Relaxed structures: SrPtAs

In SrPtAs, one As atom in 8 was replaced by Ga, Ge or Pb. All runs used one cell of 24 atoms, in which the atoms and the lattice relaxed.

Ga substituting for As in SrPtAs (P63/mmc), 1 in 8, relaxed in PBE:
{"group": "P-6m2", "cell": {"a": 8.618, "c": 9.038}, "sites": [["As", "1e", "2/3", "1/3", 0], ["As", "3j", 0.1662, 0.3324, 0], ["As", "3k", 0.5004, 0.0009, 0.5], ["Ga", "1b", 0, 0, 0.5], ["Pt", "1a", 0, 0, 0], ["Pt", "1f", "2/3", "1/3", 0.5], ["Pt", "3j", 0.0008, 0.5004, 0], ["Pt", "3k", 0.1657, 0.3315, 0.5], ["Sr", "2h", "1/3", "2/3", 0.2477], ["Sr", "6n", 0.3399, 0.17, 0.2512]]}

Ge substituting for As in SrPtAs (P63/mmc), 1 in 8, relaxed in PBE:
{"group": "P-6m2", "cell": {"a": 8.605, "c": 9.052}, "sites": [["As", "1e", "2/3", "1/3", 0], ["As", "3j", 0.1665, 0.333, 0], ["As", "3k", 0.0019, 0.501, 0.5], ["Ge", "1b", 0, 0, 0.5], ["Pt", "1a", 0, 0, 0], ["Pt", "1f", "2/3", "1/3", 0.5], ["Pt", "3j", 0.5001, 0.0002, 0], ["Pt", "3k", 0.1631, 0.3262, 0.5], ["Sr", "2h", "1/3", "2/3", 0.2479], ["Sr", "6n", 0.3387, 0.1694, 0.2511]]}

Pb substituting for As in SrPtAs (P63/mmc), 1 in 8, relaxed in PBE:
{"group": "P-6m2", "cell": {"a": 8.708, "c": 9.06}, "sites": [["As", "1e", "2/3", "1/3", 0], ["As", "3j", 0.166, 0.3321, 0], ["As", "3k", 0.5035, 0.0071, 0.5], ["Pb", "1b", 0, 0, 0.5], ["Pt", "1a", 0, 0, 0], ["Pt", "1f", "2/3", "1/3", 0.5], ["Pt", "3j", 0.0017, 0.5009, 0], ["Pt", "3k", 0.1797, 0.3594, 0.5], ["Sr", "2h", "1/3", "2/3", 0.244], ["Sr", "6n", 0.3429, 0.1714, 0.2445]]}
